Sr3Mn2O7 (I4/mmm)

The starting structure is Materials Project mp-19070.

VASP relaxed the atoms and the lattice in PBE+U, with PBE PAW potentials (O, Mn_pv, Sr_sv), a 520 eV cutoff, Gaussian smearing of 0.05 eV, U = 3.9 eV on Mn d and 4×4×4 k-points along the computed cell's own vectors. r2SCAN was run once at that geometry, with no U, from the same starting spins. The spins are collinear and spin–orbit coupling is left out, so no moment has an orbital part. An atom's moment is the part within a sphere round it, so the atoms' moments needn't add up to the cell's. In a test, such moments on V to Ni lay typically 0.2 to 0.4 μB from measured ordered moments. In a test, a search of spin orders like the one below ended with antiparallel spins for three in four known antiferromagnets, and with parallel ones for seven in eight ferromagnets.

Computing times, on virtual CPUs of a shared Intel Xeon server
Method | k-points | Work | Runs | Total CPU time
PBE+U (VASP) | 4×4×4 | 1 cell of 24 atoms, relaxed | 9 | 4.4 h
r2SCAN (VASP) | 4×4×4 | 1 cell of 24 atoms, fixed geometry | 1 | 85 min
A total includes any relaxation, mostly from another method's geometry, and further runs for band edges, spin states, other properties or references, whose cells and meshes can differ.

The PBE+U formation energy is against the pure elements, each relaxed by the same method but with no U on Mn. It includes the fitted corrections of Wang et al. (2021) that the Materials Project uses: −0.687 eV for each O and −1.668 eV for each Mn. In a test on known compounds, such values lay typically 0.05 eV per atom from measured enthalpies, and over 0.18 in one case of ten. It doesn't show whether the crystal is stable against other compounds.

Net spin moment of the 24-atom cell: PBE+U gives 0.00 μB, r2SCAN gives 0.00 μB
Formation energy: PBE+U gives −2.609 eV/atom
Volume: PBE+U gives 12.53 Å³ per atom

In PBE+U the state given has antiparallel spins that cancel, and a gap at the computed k-points. Its spins started with sizes of 5 μB on Mn. The cell was doubled to hold this order. The crystal was first relaxed from a start with parallel spins, and two other patterns of signs were then tried at that geometry. The lower lay 22 meV per atom of Mn below the first state, so it was relaxed in its turn and is the one given. The first had parallel spins, with a net moment of 12.34 μB for this cell. An order that wasn't tried may lie lower. The relaxation kept the symmetry of the atoms and their starting spins. Any distortions of under 0.02 Å were then averaged out.

The crystal is tetragonal (I4/mmm). Its 24-atom cell in fractional coordinates:
a, b, c = 5.444, 5.444, 10.507 Å; α, β, γ = 74.99°, 90°, 90°
O 0.75 0.846 0.8079
O 0.25 0.846 0.8079
O 0.25 0.154 0.1921
O 0.75 0.154 0.1921
O 0.5 0.6922 0.6157
O 0 0 0
O 0.5 0.3078 0.3843
O 0.25 0.3461 0.8079
O 0.75 0.3461 0.8079
O 0.75 0.654 0.1921
O 0.25 0.654 0.1921
O 0 0.1921 0.6157
O 0.5 0.5 0
O 0 0.8078 0.3843
Mn 0.5 0.4031 0.1939
Mn 0.5 0.5969 0.8061
Mn 0 0.9031 0.1939
Mn 0 0.0969 0.8061
Sr 0.5 0 0
Sr 0.5 0.1834 0.6332
Sr 0.5 0.8166 0.3668
Sr 0 0.5 0
Sr 0 0.6834 0.6332
Sr 0 0.3166 0.3668

Spin moments in μB, in the same order of atoms:
PBE+U: 0.00 0.00 0.00 0.00 0.04 0.00 −0.04 0.00 0.00 0.00 0.00 −0.04 0.00 0.04 3.00 −3.00 −3.00 3.00 0.00 0.00 0.00 0.00 0.00 0.00
r2SCAN: 0.00 0.00 0.00 0.00 0.01 0.00 −0.01 0.00 0.00 0.00 0.00 −0.01 0.00 0.01 2.76 −2.76 −2.76 2.76 0.00 0.00 0.00 0.00 0.00 0.00